Relaxed structures: K3Ni2F7

One point defect at a time was put into K3Ni2F7: F vacancy (site 1 of 3); F vacancy (site 2 of 3). The perfect cell has 24 atoms. Its lattice was held, and the atoms relaxed.

K3Ni2F7 (I4/mmm), spin-polarized, not the ground state, relaxed in HSE06:
{"group": "I4/mmm", "cell": {"a": 4.041, "c": 21.178}, "sites": [["F", "2b", 0, 0, 0.5], ["F", "4e", 0, 0, 0.3098], ["F", "8g", 0, 0.5, 0.095], ["K", "2a", 0, 0, 0], ["K", "4e", 0, 0, 0.1847], ["Ni", "4e", 0, 0, 0.404]]}

K3Ni2F7 (I4/mmm), spin-polarized, not the ground state, relaxed in PBEsol:
{"group": "I4/mmm", "cell": {"a": 4.006, "c": 20.917}, "sites": [["F", "2b", 0, 0, 0.5], ["F", "4e", 0, 0, 0.309], ["F", "8g", 0, 0.5, 0.095], ["K", "2a", 0, 0, 0], ["K", "4e", 0, 0, 0.1838], ["Ni", "4e", 0, 0, 0.4035]]}

K3Ni2F7 (I4/mmm), spin-polarized, not the ground state, relaxed in r2SCAN+rVV10:
{"group": "I4/mmm", "cell": {"a": 3.987, "c": 20.876}, "sites": [["F", "2b", 0, 0, 0.5], ["F", "4e", 0, 0, 0.3086], ["F", "8g", 0, 0.5, 0.0949], ["K", "2a", 0, 0, 0], ["K", "4e", 0, 0, 0.1843], ["Ni", "4e", 0, 0, 0.4036]]}

A neutral F vacancy (site 1 of 3) in K3Ni2F7 (I4/mmm), 24-atom cell, spin-polarized, not the ground state, relaxed in HSE06:
{"group": "Cmmm", "cell": {"a": 5.715, "b": 21.178, "c": 5.715}, "sites": [["F", "2d", 0, 0, 0.5], ["F", "4i", 0, 0.3082, 0], ["F", "4j", 0, 0.1883, 0.5], ["F", "16r", 0.2487, 0.4085, 0.2491], ["K", "2a", 0, 0, 0], ["K", "2c", 0, 0.5, 0.5], ["K", "4i", 0, 0.1842, 0], ["K", "4j", 0, 0.3158, 0.5], ["Ni", "4i", 0, 0.4066, 0], ["Ni", "4j", 0, 0.0945, 0.5]]}

A neutral F vacancy (site 1 of 3) in K3Ni2F7 (I4/mmm), 24-atom cell, spin-polarized, not the ground state, relaxed in PBEsol:
{"group": "Cmmm", "cell": {"a": 5.666, "b": 20.917, "c": 5.666}, "sites": [["F", "2d", 0, 0, 0.5], ["F", "4i", 0, 0.3032, 0], ["F", "4j", 0, 0.1892, 0.5], ["F", "16r", 0.246, 0.4097, 0.2469], ["K", "2a", 0, 0, 0], ["K", "2c", 0, 0.5, 0.5], ["K", "4i", 0, 0.1816, 0], ["K", "4j", 0, 0.3164, 0.5], ["Ni", "4i", 0, 0.3997, 0], ["Ni", "4j", 0, 0.0952, 0.5]]}

A neutral F vacancy (site 1 of 3) in K3Ni2F7 (I4/mmm), 24-atom cell, spin-polarized, not the ground state, relaxed in r2SCAN:
{"group": "Cmmm", "cell": {"a": 5.669, "b": 21.0, "c": 5.669}, "sites": [["F", "2d", 0, 0, 0.5], ["F", "4i", 0, 0.3071, 0], ["F", "4j", 0, 0.1889, 0.5], ["F", "16r", 0.2486, 0.4089, 0.2491], ["K", "2a", 0, 0, 0], ["K", "2c", 0, 0.5, 0.5], ["K", "4i", 0, 0.1835, 0], ["K", "4j", 0, 0.3161, 0.5], ["Ni", "4i", 0, 0.4062, 0], ["Ni", "4j", 0, 0.0948, 0.5]]}

A neutral F vacancy (site 1 of 3) in K3Ni2F7 (I4/mmm), 24-atom cell, spin-polarized, not the ground state, relaxed in r2SCAN+rVV10:
{"group": "Cmmm", "cell": {"a": 5.639, "b": 20.876, "c": 5.639}, "sites": [["F", "2d", 0, 0, 0.5], ["F", "4i", 0, 0.3073, 0], ["F", "4j", 0, 0.1896, 0.5], ["F", "16r", 0.2487, 0.4089, 0.2491], ["K", "2a", 0, 0, 0], ["K", "2c", 0, 0.5, 0.5], ["K", "4i", 0, 0.1836, 0], ["K", "4j", 0, 0.3162, 0.5], ["Ni", "4i", 0, 0.4069, 0], ["Ni", "4j", 0, 0.095, 0.5]]}

A neutral F vacancy (site 2 of 3) in K3Ni2F7 (I4/mmm), 24-atom cell, spin-polarized, not the ground state, relaxed in HSE06:
23
Lattice="-4.0411 4.0411 0 -4.0411 -4.0411 0 2.0206 2.0206 10.5891" pbc="T T T"
F -2.021 -2.021 0.13
F -4.053 -2.025 2.068
Ni -2.021 -2.021 2.073
F -6.066 -0.012 2.068
F -2.016 0.012 2.068
F -4.029 2.025 2.068
Ni -2.021 2.021 2.054
K 0 0 3.834
K -4.041 0 3.91
F -2.021 -2.021 4.096
F -2.021 2.021 4.082
F -4.041 0 6.517
K -2.021 -2.021 6.731
K -2.021 2.021 6.728
Ni -4.041 0 8.524
F -2.031 0 8.499
Ni 0 0 8.462
F -4.041 2.01 8.499
F 0 2.031 8.499
F -2.011 4.041 8.499
K -2.021 -2.021 10.556
F -4.041 0 10.583
K -2.021 2.021 10.569

A neutral F vacancy (site 2 of 3) in K3Ni2F7 (I4/mmm), 24-atom cell, spin-polarized, not the ground state, relaxed in PBEsol:
23
Lattice="-4.0063 4.0063 0 -4.0063 -4.0063 0 2.0031 2.0031 10.4583" pbc="T T T"
K -4.006 0 0.032
K 0 0 0.01
F -2.003 -2.003 0.103
F -4.016 -2.006 2.025
F -6.012 -0.01 2.025
F -2 0.01 2.025
F -3.997 2.006 2.025
Ni -2.003 2.003 2.041
Ni -2.003 -2.003 2.077
K 0 0 3.722
K -4.006 0 3.828
F -2.003 -2.003 4.115
F -2.003 2.003 4.069
F -4.006 0 6.419
K -2.003 -2.003 6.663
K -2.003 2.003 6.654
F -1.979 0.002 8.349
F -4.005 2.027 8.349
F -0.002 1.979 8.349
F -2.027 4.005 8.349
Ni -4.006 0 8.414
Ni 0 0 8.505
F -4.006 0 10.427

A neutral F vacancy (site 2 of 3) in K3Ni2F7 (I4/mmm), 24-atom cell, spin-polarized, not the ground state, relaxed in r2SCAN:
23
Lattice="-4.0088 4.0088 0 -4.0088 -4.0088 0 2.0044 2.0044 10.5002" pbc="T T T"
F -2.004 -2.004 0.094
F -4.019 -2.008 2.033
Ni -2.004 -2.004 2.045
F -6.017 -0.01 2.033
F -2.001 0.01 2.033
F -3.999 2.008 2.033
Ni -2.004 2.004 2.033
K 0 0 3.804
K -4.009 0 3.865
F -2.004 2.004 4.048
F -2.004 -2.004 4.066
F -4.009 0 6.464
K -2.004 -2.004 6.677
K -2.004 2.004 6.674
Ni 0 0 8.395
Ni -4.009 0 8.46
F -2.008 0.001 8.45
F -4.008 2.001 8.45
F -0.001 2.008 8.45
F -2.001 4.008 8.45
K -2.004 -2.004 10.477
F -4.009 0 10.493
K -2.004 2.004 10.487

A neutral F vacancy (site 2 of 3) in K3Ni2F7 (I4/mmm), 24-atom cell, spin-polarized, not the ground state, relaxed in r2SCAN+rVV10:
23
Lattice="-3.9875 3.9875 0 -3.9875 -3.9875 0 1.9937 1.9937 10.4382" pbc="T T T"
F -1.994 -1.994 0.082
F -3.996 -1.998 2.018
Ni -1.994 -1.994 2.032
F -5.985 -0.009 2.018
F -1.989 0.009 2.018
F -3.979 1.998 2.018
Ni -1.994 1.994 2.022
K -3.987 0 3.841
K 0 0 3.797
F -1.994 -1.994 4.049
F -1.994 1.994 4.033
F -3.987 0 6.415
K -1.994 -1.994 6.635
K -1.994 1.994 6.632
Ni 0 0 8.336
Ni -3.987 0 8.408
F -1.997 0.001 8.405
F -3.987 1.991 8.405
F -0.001 1.997 8.405
F -1.991 3.987 8.405
K -1.994 -1.994 10.416
F -3.987 0 10.431
K -1.994 1.994 10.424
